Relaxed structures: HfZr4CN4

A uniaxial stress strained HfZr4CN4 along [1-100]. Positive strain is tensile. The atoms and the rest of the lattice relaxed, so that the only stress is the imposed one.

HfZr4CN4 (R3m), relaxed in r2SCAN (VASP):
{"group": "R3m", "cell": {"a": 3.254, "c": 39.82}, "sites": [["C", "3a", 0, 0, 0.8003], ["Hf", "3a", 0, 0, 0.9008], ["N", "3a", 0, 0, 0.2031], ["N", "3a", 0, 0, 0.3985], ["N", "3a", 0, 0, 0.5983], ["N", "3a", 0, 0, 0.9999], ["Zr", "3a", 0, 0, 0.1004], ["Zr", "3a", 0, 0, 0.3], ["Zr", "3a", 0, 0, 0.4999], ["Zr", "3a", 0, 0, 0.6989]]}

HfZr4CN4 (R3m), +0.5% uniaxial strain along [1-100], relaxed in r2SCAN (VASP):
{"group": "Cm", "cell": {"a": 5.665, "b": 3.25, "c": 13.386, "beta": 98.05}, "sites": [["C", "2a", 0.1996, 0, 0.5991], ["Hf", "2a", 0.0994, 0, 0.2976], ["N", "2a", 0.0001, 0, 0.0004], ["N", "2a", 0.1014, 0.5, 0.8047], ["N", "2a", 0.2971, 0.5, 0.3908], ["N", "2a", 0.4019, 0, 0.2051], ["Zr", "2a", 0.2001, 0.5, 0.1], ["Zr", "2a", 0.3009, 0, 0.9034], ["Zr", "2a", 0.3997, 0.5, 0.6988], ["Zr", "2a", 0.4999, 0, 0.5003]]}

HfZr4CN4 (R3m), +0.5% uniaxial strain along [1-100], relaxed in PBEsol (VASP):
{"group": "Cm", "cell": {"a": 5.627, "b": 3.229, "c": 13.276, "beta": 98.05}, "sites": [["C", "2a", 0.1997, 0, 0.5991], ["Hf", "2a", 0.0994, 0, 0.2977], ["N", "2a", 0.0002, 0, 0.0008], ["N", "2a", 0.1012, 0.5, 0.8041], ["N", "2a", 0.2975, 0.5, 0.3921], ["N", "2a", 0.4014, 0, 0.2039], ["Zr", "2a", 0.2001, 0.5, 0.1002], ["Zr", "2a", 0.3009, 0, 0.903], ["Zr", "2a", 0.3999, 0.5, 0.6996], ["Zr", "2a", 0.4997, 0, 0.4994]]}

HfZr4CN4 (R3m), +1% uniaxial strain along [1-100], relaxed in r2SCAN (VASP):
{"group": "Cm", "cell": {"a": 5.693, "b": 3.247, "c": 13.367, "beta": 98.05}, "sites": [["C", "2a", 0.1996, 0, 0.5991], ["Hf", "2a", 0.0995, 0, 0.2975], ["N", "2a", 0.0001, 0, 0.0004], ["N", "2a", 0.1012, 0.5, 0.8048], ["N", "2a", 0.2972, 0.5, 0.3907], ["N", "2a", 0.402, 0, 0.2051], ["Zr", "2a", 0.2002, 0.5, 0.1], ["Zr", "2a", 0.3008, 0, 0.9034], ["Zr", "2a", 0.3997, 0.5, 0.6988], ["Zr", "2a", 0.4997, 0, 0.5003]]}

HfZr4CN4 (R3m), +1% uniaxial strain along [1-100], relaxed in PBEsol (VASP):
{"group": "Cm", "cell": {"a": 5.655, "b": 3.225, "c": 13.256, "beta": 98.03}, "sites": [["C", "2a", 0.1996, 0, 0.5991], ["Hf", "2a", 0.0995, 0, 0.2977], ["N", "2a", 0.0002, 0, 0.0008], ["N", "2a", 0.1011, 0.5, 0.8041], ["N", "2a", 0.2976, 0.5, 0.3921], ["N", "2a", 0.4015, 0, 0.2039], ["Zr", "2a", 0.2002, 0.5, 0.1002], ["Zr", "2a", 0.3008, 0, 0.903], ["Zr", "2a", 0.4, 0.5, 0.6996], ["Zr", "2a", 0.4995, 0, 0.4994]]}

HfZr4CN4 (R3m), +1.5% uniaxial strain along [1-100], other dimensions held, relaxed in r2SCAN (VASP):
{"group": "Cm", "cell": {"a": 5.721, "b": 3.254, "c": 13.409, "beta": 98.18}, "sites": [["C", "2a", 0.1996, 0, 0.5991], ["Hf", "2a", 0.0996, 0, 0.2975], ["N", "2a", 0.0001, 0, 0.0003], ["N", "2a", 0.1011, 0.5, 0.8049], ["N", "2a", 0.2972, 0.5, 0.3905], ["N", "2a", 0.4021, 0, 0.2052], ["Zr", "2a", 0.2002, 0.5, 0.0999], ["Zr", "2a", 0.3007, 0, 0.9035], ["Zr", "2a", 0.4, 0.5, 0.6987], ["Zr", "2a", 0.4995, 0, 0.5004]]}

HfZr4CN4 (R3m), +1.5% uniaxial strain along [1-100], other dimensions held, relaxed in PBEsol (VASP):
{"group": "Cm", "cell": {"a": 5.683, "b": 3.233, "c": 13.301, "beta": 98.19}, "sites": [["C", "2a", 0.1996, 0, 0.5991], ["Hf", "2a", 0.0995, 0, 0.2976], ["N", "2a", 0.0002, 0, 0.0008], ["N", "2a", 0.101, 0.5, 0.8042], ["N", "2a", 0.2976, 0.5, 0.3919], ["N", "2a", 0.4015, 0, 0.204], ["Zr", "2a", 0.2002, 0.5, 0.1002], ["Zr", "2a", 0.3007, 0, 0.9031], ["Zr", "2a", 0.4003, 0.5, 0.6995], ["Zr", "2a", 0.4992, 0, 0.4996]]}
